Relaxed structures: BaNiO3

In BaNiO3, one Ba atom in 6 was replaced by Rb or Cs. All runs used one cell of 30 atoms, in which the atoms and the lattice relaxed.

Rb substituting for Ba in BaNiO3 (P63mc), 1 in 6, relaxed in PBEsol:
{"group": "R3", "cell": {"a": 9.721, "c": 14.376}, "sites": [["Ba", "3a", 0, 0, 0.6662], ["Ba", "3a", 0, 0, 0.9924], ["Ba", "9b", 0.0005, 0.3401, 0.8295], ["Ni", "9b", 0.0012, 0.6709, 0.7542], ["Ni", "9b", 0.0039, 0.6684, 0.5878], ["O", "9b", 0.0003, 0.5158, 0.338], ["O", "9b", 0.0039, 0.813, 0.5044], ["O", "9b", 0.0072, 0.5259, 0.673], ["O", "9b", 0.1451, 0.6703, 0.8378], ["O", "9b", 0.1489, 0.8081, 0.336], ["O", "9b", 0.1514, 0.6671, 0.5046], ["Rb", "3a", 0, 0, 0.3334]]}

Cs substituting for Ba in BaNiO3 (P63mc), 1 in 6, relaxed in PBEsol:
{"group": "R3", "cell": {"a": 9.788, "c": 14.404}, "sites": [["Ba", "3a", 0, 0, 0.6664], ["Ba", "3a", 0, 0, 0.9889], ["Ba", "9b", 0.0008, 0.3421, 0.8279], ["Cs", "3a", 0, 0, 0.3341], ["Ni", "9b", 0.0034, 0.6745, 0.7545], ["Ni", "9b", 0.0076, 0.671, 0.5881], ["O", "9b", 0.0005, 0.5132, 0.3385], ["O", "9b", 0.0064, 0.8121, 0.5037], ["O", "9b", 0.0127, 0.5316, 0.6742], ["O", "9b", 0.1434, 0.6726, 0.8391], ["O", "9b", 0.1488, 0.8028, 0.3354], ["O", "9b", 0.153, 0.6676, 0.5048]]}
